Computed properties of La6IrSn2 (P-62m)

The starting structure is a calculated one from the Alexandria database (agm003493674).

The geometry is from r2SCAN (our DFT code, 500 eV cutoff) under symmetry constraints. Single-point runs followed with the hybrid HSE06 (our DFT code). Values from PBEsol (our DFT code) and the machine-learned potential PET-OMat-S follow a separate relaxation.

Computing times, on virtual CPUs of a shared AMD EPYC server
Method | k-points | One run
r2SCAN (our DFT code) | 4×4×7 | 90 s on 1 CPU
r2SCAN (VASP) | 4×4×7 | not given
PBEsol (our DFT code) | 4×4×7 | 52 s on 1 CPU
r2SCAN+SOC (our DFT code) | 4×4×7 | 2.1 min on 2 CPUs
OFR2 (VASP) | 4×4×7 | not given
HSE06 (our DFT code) | 4×4×7 | 87 s on 6 CPUs
HISS (our DFT code) | 4×4×7 | 1.9 min on 6 CPUs
PET-OMat-S | n/a | 2.1 s on 1 CPU
One run is the wall time to compute the 9-atom cell from scratch, at fixed geometry with those k-points, plus any analysis of its bands, orbitals and charges, which differs between methods.

HSE06 tends to make a metal's bands too wide and its moments too large, so a GGA is often nearer to measurement. The density of states is a broadened average over interpolated bands, and can be 20% or more from the value at the Fermi level itself.

The crystal is hexagonal (P-62m). Its primitive cell in fractional coordinates:
a, b, c = 8.522, 8.522, 4.516 Å; α, β, γ = 90°, 90°, 120°
Sn 0.3333 0.6667 0.5
Sn 0.6667 0.3333 0.5
La 0.4157 0 0
La 0.5843 0.5843 0
La 0 0.4157 0
La 0.769 0 0.5
La 0.231 0.231 0.5
La 0 0.769 0.5
Ir 0 0 0

At 0 K, PBEsol finds no imaginary vibration at the zone centre, though PET-OMat-S finds a vibration that is very soft or unstable.

Property | r2SCAN | HSE06 | PBEsol | PET-OMat-S
Formation energy (eV/atom) | −0.695 | n/a | −0.610 | −0.626
Volume per atom (Å³) | 31.56 | n/a | 29.84 | 31.56
Bulk modulus (GPa) | n/a | n/a | 54 | 48
Density of states at E_F (states/eV per atom) | 1.29 | 1.04 | 1.26 | n/a
Shear modulus (GPa) | n/a | n/a | 19 | 14
Debye temperature from elasticity (K) | n/a | n/a | 168 | 146
Highest phonon at Γ (cm⁻¹) | n/a | n/a | 131 | 119

It has no band gap in r2SCAN, and the states at the Fermi level are mainly La d. It has none in HSE06 or HISS either.